Relaxed structures: Ni9Sn2Sb

A uniaxial stress strained Ni9Sn2Sb along [100]. Positive strain is tensile. Indices refer to the conventional cell of the ordered crystal (I4/mmm). The atoms and the rest of the lattice relaxed, so that the only stress is the imposed one.

Ni9Sn2Sb (I4/mmm), relaxed in r2SCAN (VASP):
{"group": "I4/mmm", "cell": {"a": 3.76, "c": 21.379}, "sites": [["Ni", "2b", 0, 0, 0.5], ["Ni", "4d", 0, 0.5, 0.25], ["Ni", "4e", 0, 0, 0.1673], ["Ni", "8g", 0, 0.5, 0.0828], ["Sb", "2a", 0, 0, 0], ["Sn", "4e", 0, 0, 0.3336]]}

Ni9Sn2Sb (I4/mmm), -3% uniaxial strain along [100], relaxed in PBE (VASP):
{"group": "Immm", "cell": {"a": 3.683, "b": 3.822, "c": 22.056}, "sites": [["Ni", "2c", 0, 0, 0.5], ["Ni", "4i", 0, 0, 0.1675], ["Ni", "4j", 0, 0.5, 0.0826], ["Ni", "4j", 0, 0.5, 0.2503], ["Ni", "4j", 0, 0.5, 0.417], ["Sb", "2a", 0, 0, 0], ["Sn", "4i", 0, 0, 0.3336]]}

Ni9Sn2Sb (I4/mmm), -1.5% uniaxial strain along [100], relaxed in PBE (VASP):
{"group": "Immm", "cell": {"a": 3.74, "b": 3.807, "c": 21.87}, "sites": [["Ni", "2c", 0, 0, 0.5], ["Ni", "4i", 0, 0, 0.1674], ["Ni", "4j", 0, 0.5, 0.0827], ["Ni", "4j", 0, 0.5, 0.2502], ["Ni", "4j", 0, 0.5, 0.4171], ["Sb", "2a", 0, 0, 0], ["Sn", "4i", 0, 0, 0.3336]]}

Ni9Sn2Sb (I4/mmm), +1.5% uniaxial strain along [100], relaxed in PBE (VASP):
{"group": "Immm", "cell": {"a": 3.794, "b": 3.854, "c": 21.451}, "sites": [["Ni", "2c", 0, 0, 0.5], ["Ni", "4i", 0, 0, 0.1673], ["Ni", "4j", 0, 0.5, 0.0826], ["Ni", "4j", 0, 0.5, 0.2502], ["Ni", "4j", 0, 0.5, 0.4172], ["Sb", "2a", 0, 0, 0], ["Sn", "4i", 0, 0, 0.3336]]}

Ni9Sn2Sb (I4/mmm), +3% uniaxial strain along [100], relaxed in PBE (VASP):
{"group": "Immm", "cell": {"a": 3.801, "b": 3.911, "c": 21.191}, "sites": [["Ni", "2c", 0, 0, 0.5], ["Ni", "4i", 0, 0, 0.1672], ["Ni", "4j", 0, 0.5, 0.0825], ["Ni", "4j", 0, 0.5, 0.2503], ["Ni", "4j", 0, 0.5, 0.4171], ["Sb", "2a", 0, 0, 0], ["Sn", "4i", 0, 0, 0.3336]]}

Ni9Sn2Sb (I4/mmm), +3% uniaxial strain along [100], relaxed in r2SCAN (VASP):
{"group": "Immm", "cell": {"a": 3.767, "b": 3.873, "c": 20.881}, "sites": [["Ni", "2c", 0, 0, 0.5], ["Ni", "4i", 0, 0, 0.1672], ["Ni", "4j", 0, 0.5, 0.0825], ["Ni", "4j", 0, 0.5, 0.2504], ["Ni", "4j", 0, 0.5, 0.417], ["Sb", "2a", 0, 0, 0], ["Sn", "4i", 0, 0, 0.3336]]}

Ni9Sn2Sb (I4/mmm), +3% uniaxial strain along [100], other dimensions held, relaxed in PBE (VASP):
{"group": "Immm", "cell": {"a": 3.797, "b": 3.911, "c": 21.675}, "sites": [["Ni", "2c", 0, 0, 0.5], ["Ni", "4i", 0, 0, 0.1673], ["Ni", "4j", 0, 0.5, 0.0825], ["Ni", "4j", 0, 0.5, 0.2503], ["Ni", "4j", 0, 0.5, 0.4171], ["Sb", "2a", 0, 0, 0], ["Sn", "4i", 0, 0, 0.3336]]}
